Triclinic BiTe2I4 from first principles

BiTe2I4 was modelled from BiTe2Br4 (P-1) by replacing Br by I.

We optimised the atoms and lattice with plane-wave HSE06+D3 in VASP, keeping the symmetry. For comparison we relaxed it with r2SCAN+D3(BJ) (VASP) and the machine-learned potential PET-OMat-S+D3(BJ).

Computing times, on virtual CPUs of a shared Intel Xeon server
Method | k-points | One run
HSE06+D3 (VASP) | 3×2×2 | not given
r2SCAN+D3(BJ) (VASP) | 4×3×3 | not given
GLLB-SC (GPAW) | 4×3×3 | 5.7 min on 2 CPUs
rMGGAC (VASP) | 4×3×3 | not given
MN12-SX (VASP) | 2×2×2 | not given
PET-OMat-S+D3(BJ) | n/a | under 1 s on 1 CPU
One run is the wall time to compute the 14-atom cell from scratch, at fixed geometry with those k-points, plus any analysis of its bands, orbitals and charges, which differs between methods. Semilocal runs correct the energies, forces and stresses of HSE06+D3 (VASP) for a coarse k-mesh, and a single run's time leaves them out.

Spin-orbit coupling is left out of the properties listed below, though the crystal holds Bi, I and Te. The formation energy's elemental references include the I2 molecule. HSE06+D3 (VASP): In tests on layered crystals, this functional mostly had a layer's own lattice within 1%, but put the layers 2 to 3% too far apart. The HSE06+D3 k-mesh is coarse, which can put its gap about 0.05 eV off.

data_BiTe2I4
_symmetry_space_group_name_H-M 'P-1'
_symmetry_Int_Tables_number 2
_cell_length_a 7.87
_cell_length_b 8.283
_cell_length_c 9.906
_cell_angle_alpha 95.71
_cell_angle_beta 98.6
_cell_angle_gamma 99.83
loop_
_atom_site_label
_atom_site_fract_x
_atom_site_fract_y
_atom_site_fract_z
I1 0.0289 0.0743 0.2842
I2 0.1023 0.4189 0.6853
I3 0.3025 0.4826 0.1145
I4 0.5256 0.2456 0.482
Te1 0.7175 0.1518 0.045
Te2 0.4174 0.1298 0.8653
Bi1 0.2184 0.4223 0.3927

Bi has 6 I at 3.00 to 3.17 Å.

Method | Band gap (eV) | Formation energy (eV/atom) | Volume per atom (Å³) | Bulk modulus (GPa)
HSE06+D3 | 1.15 | n/a | 44.56 | n/a
r2SCAN+D3(BJ) | 0.74 | −0.498 | 43.07 | n/a
PET-OMat-S+D3(BJ) | n/a | −0.485 | 41.65 | 9

In HSE06+D3 the conduction edge is mainly Te p. Local-orbital LDA in the program SIESTA disagrees on the band gap, giving 0.37 eV.

At 0 K, PET-OMat-S+D3(BJ) finds no imaginary vibration in a supercell of 56 atoms.